Relaxed structures: InGa3N4

In InGa3N4, every In atom was replaced by Al or As. Each began in the structure of InGa3N4, and the atoms and the lattice relaxed within its symmetry.

InGa3N4 (P3m1), relaxed in revPBE+D3(BJ) (Quantum ESPRESSO):
{"group": "P3m1", "cell": {"a": 3.27, "c": 10.741}, "sites": [["Ga", "1a", 0, 0, 0.7504], ["Ga", "1c", "2/3", "1/3", 0.5109], ["Ga", "1c", "2/3", "1/3", 0.9897], ["In", "1a", 0, 0, 0.2512], ["N", "1a", 0, 0, 0.4533], ["N", "1a", 0, 0, 0.9323], ["N", "1c", "2/3", "1/3", 0.1693], ["N", "1c", "2/3", "1/3", 0.6928]]}

InGa3N4 (P3m1), relaxed in rSCAN (VASP):
{"group": "P3m1", "cell": {"a": 3.271, "c": 10.722}, "sites": [["Ga", "1a", 0, 0, 0.7514], ["Ga", "1c", "2/3", "1/3", 0.5112], ["Ga", "1c", "2/3", "1/3", 0.9893], ["In", "1a", 0, 0, 0.2501], ["N", "1a", 0, 0, 0.4534], ["N", "1a", 0, 0, 0.9325], ["N", "1c", "2/3", "1/3", 0.1687], ["N", "1c", "2/3", "1/3", 0.6934]]}

InGa3N4 (P3m1), relaxed in PBE (CP2K):
{"group": "P3m1", "cell": {"a": 3.316, "c": 10.872}, "sites": [["Ga", "1a", 0, 0, 0.7507], ["Ga", "1c", "2/3", "1/3", 0.5108], ["Ga", "1c", "2/3", "1/3", 0.99], ["In", "1a", 0, 0, 0.2507], ["N", "1a", 0, 0, 0.4534], ["N", "1a", 0, 0, 0.9324], ["N", "1c", "2/3", "1/3", 0.1693], ["N", "1c", "2/3", "1/3", 0.6928]]}

AlGa3N4 (P3m1), relaxed in PBE (CP2K):
{"group": "P3m1", "cell": {"a": 3.203, "c": 10.414}, "sites": [["Al", "1a", 0, 0, 0.2491], ["Ga", "1a", 0, 0, 0.7494], ["Ga", "1c", "2/3", "1/3", 0.0032], ["Ga", "1c", "2/3", "1/3", 0.4959], ["N", "1a", 0, 0, 0.4319], ["N", "1a", 0, 0, 0.9399], ["N", "1c", "2/3", "1/3", 0.1943], ["N", "1c", "2/3", "1/3", 0.6863]]}

AsGa3N4 (P3m1), unstable to distortion according to a learned potential, relaxed in r2SCAN (our DFT code):
{"group": "P3m1", "cell": {"a": 3.201, "c": 11.272}, "sites": [["As", "1a", 0, 0, 0.2393], ["Ga", "1a", 0, 0, 0.748], ["Ga", "1c", "2/3", "1/3", 0.5203], ["Ga", "1c", "2/3", "1/3", 0.976], ["N", "1a", 0, 0, 0.4776], ["N", "1a", 0, 0, 0.9295], ["N", "1c", "2/3", "1/3", 0.157], ["N", "1c", "2/3", "1/3", 0.7024]]}

AsGa3N4 (P3m1), unstable to distortion according to a learned potential, relaxed in revPBE+D3(BJ) (Quantum ESPRESSO):
{"group": "P3m1", "cell": {"a": 3.213, "c": 11.144}, "sites": [["As", "1a", 0, 0, 0.2455], ["Ga", "1a", 0, 0, 0.7483], ["Ga", "1c", "2/3", "1/3", 0.5172], ["Ga", "1c", "2/3", "1/3", 0.9798], ["N", "1a", 0, 0, 0.4697], ["N", "1a", 0, 0, 0.9298], ["N", "1c", "2/3", "1/3", 0.1605], ["N", "1c", "2/3", "1/3", 0.6991]]}

AsGa3N4 (P3m1), unstable to distortion according to a learned potential, relaxed in rSCAN (VASP):
{"group": "P3m1", "cell": {"a": 3.202, "c": 11.244}, "sites": [["As", "1a", 0, 0, 0.2403], ["Ga", "1a", 0, 0, 0.7483], ["Ga", "1c", "2/3", "1/3", 0.5193], ["Ga", "1c", "2/3", "1/3", 0.977], ["N", "1a", 0, 0, 0.4759], ["N", "1a", 0, 0, 0.9298], ["N", "1c", "2/3", "1/3", 0.1578], ["N", "1c", "2/3", "1/3", 0.7016]]}

AsGa3N4 (P3m1), unstable to distortion according to a learned potential, relaxed in PBE (CP2K):
{"group": "P3m1", "cell": {"a": 3.253, "c": 11.317}, "sites": [["As", "1a", 0, 0, 0.2433], ["Ga", "1a", 0, 0, 0.7483], ["Ga", "1c", "2/3", "1/3", 0.5177], ["Ga", "1c", "2/3", "1/3", 0.9795], ["N", "1a", 0, 0, 0.4714], ["N", "1a", 0, 0, 0.9299], ["N", "1c", "2/3", "1/3", 0.1603], ["N", "1c", "2/3", "1/3", 0.6997]]}

AsGa3N4 (P3m1), held on the lattice of InGa3N4, relaxed in r2SCAN (our DFT code):
{"group": "P3m1", "cell": {"a": 3.267, "c": 10.718}, "sites": [["As", "1a", 0, 0, 0.2423], ["Ga", "1a", 0, 0, 0.7462], ["Ga", "1c", "2/3", "1/3", 0.516], ["Ga", "1c", "2/3", "1/3", 0.9774], ["N", "1a", 0, 0, 0.4731], ["N", "1a", 0, 0, 0.9314], ["N", "1c", "2/3", "1/3", 0.1624], ["N", "1c", "2/3", "1/3", 0.7012]]}

AsGa3N4 (P3m1), held on the lattice of InGa3N4, relaxed in PBE (CP2K):
{"group": "P3m1", "cell": {"a": 3.316, "c": 10.871}, "sites": [["As", "1a", 0, 0, 0.2445], ["Ga", "1a", 0, 0, 0.7471], ["Ga", "1c", "2/3", "1/3", 0.5141], ["Ga", "1c", "2/3", "1/3", 0.9807], ["N", "1a", 0, 0, 0.468], ["N", "1a", 0, 0, 0.9316], ["N", "1c", "2/3", "1/3", 0.165], ["N", "1c", "2/3", "1/3", 0.6989]]}
